Computed properties of Ag6InSn (P4/mmm)

The starting structure is that of Ag3In (Pm-3m), with 1/2 of the In replaced by Sn in one ordered arrangement.

PBE: plane-wave DFT (VASP), gave the structure
PET-OMat-S: machine-learned potential, relaxed for itself

Computing times, on virtual CPUs of a shared server
Method | k-points | One run
PBE (VASP) | 8×8×4 | 2.5 min on 1 CPU
r2SCAN+D3(BJ) (VASP) | 8×8×4 | 2.9 min on 4 CPUs
PET-OMat-S | n/a | under 1 s on 1 CPU
One run is the wall time to compute the 8-atom cell from scratch, at fixed geometry with those k-points, plus any analysis of its bands, orbitals and charges, which differs between methods.

The density of states is a broadened average over interpolated bands, and can be 20% or more from the value at the Fermi level itself. PBE: This metal's shear constants change too much with the k-mesh or smearing to give.

data_Ag6InSn
_symmetry_space_group_name_H-M 'P4/mmm'
_symmetry_Int_Tables_number 123
_cell_length_a 4.245
_cell_length_b 4.245
_cell_length_c 8.528
_cell_angle_alpha 90
_cell_angle_beta 90
_cell_angle_gamma 90
loop_
_atom_site_label
_atom_site_fract_x
_atom_site_fract_y
_atom_site_fract_z
Ag1 0 0.5 0.2523
Ag2 0.5 0.5 0
Ag3 0.5 0.5 0.5
In1 0 0 0.5
Sn1 0 0 0

Formation energy (eV/atom): PBE gives −0.021, PET-OMat-S gives −0.026
Volume per atom (Å³): PBE gives 19.21, PET-OMat-S gives 19.23
Bulk modulus (GPa): PBE gives 78, PET-OMat-S gives 75
Density of states at E_F (states/eV per atom): PBE gives 0.28
Highest phonon at Γ (cm⁻¹): PBE gives 138, PET-OMat-S gives 136

It has no band gap in PBE.

At 0 K, PBE finds no imaginary vibration at the zone centre.